Crystal record: Ca3Al (Fm-3m)

This crystal was derived from Sr3Ga (Fm-3m; itself made from Sr3In by substitution) by replacing Sr by Ca, then replacing Ga by Al.

r2SCAN: meta-GGA DFT (VASP), gave the structure
PBEsol: plane-wave DFT (VASP), relaxed for itself
PET-MAD-S 1.6: machine-learned potential, relaxed for itself

Computing times, on virtual CPUs of a shared Intel Xeon server
Method | k-points | One run
r2SCAN (VASP) | 9×9×9 | not given
r2SCAN (GPAW) | 9×9×9 | 2.6 min on 2 CPUs
PBEsol (VASP) | 9×9×9 | not given
revTPSS (VASP) | 9×9×9 | not given
PET-MAD-S 1.6 | n/a | under 1 s on 1 CPU
One run is the wall time to compute the 4-atom cell from scratch, at fixed geometry with those k-points, plus any analysis of its bands, orbitals and charges, which differs between methods.

A machine-learned potential finds that this structure, once disturbed, distorts and gains at least 12 meV per atom. The Fermi velocity is from interpolated bands, which at times puts it 10 to 20% too low. The density of states is a broadened average over interpolated bands, and can be 20% or more from the value at the Fermi level itself.

data_Ca3Al
_symmetry_space_group_name_H-M 'Fm-3m'
_symmetry_Int_Tables_number 225
_cell_length_a 7.939
_cell_length_b 7.939
_cell_length_c 7.939
_cell_angle_alpha 90
_cell_angle_beta 90
_cell_angle_gamma 90
loop_
_atom_site_label
_atom_site_fract_x
_atom_site_fract_y
_atom_site_fract_z
Al1 0 0 0
Ca1 0.25 0.25 0.25
Ca2 0 0 0.5

At 0 K, PBEsol finds no imaginary vibration at the zone centre.

Property | r2SCAN | PBEsol | PET-MAD-S 1.6
Formation energy (eV/atom) | −0.050 | −0.057 | −0.067
Volume per atom (Å³) | 31.28 | 30.06 | 31.13
Bulk modulus (GPa) | n/a | 28 | 29
Density of states at E_F (states/eV per atom) | 0.69 | 0.73 | n/a
Shear modulus (GPa) | n/a | 16 | 14
Debye temperature from elasticity (K) | n/a | 298 | 285
Highest phonon at Γ (cm⁻¹) | n/a | 200 | 200
Mean Fermi velocity (10⁵ m/s) | 4.1 | 3.9 | n/a

It has no band gap in r2SCAN, and the states at the Fermi level are mainly Ca d.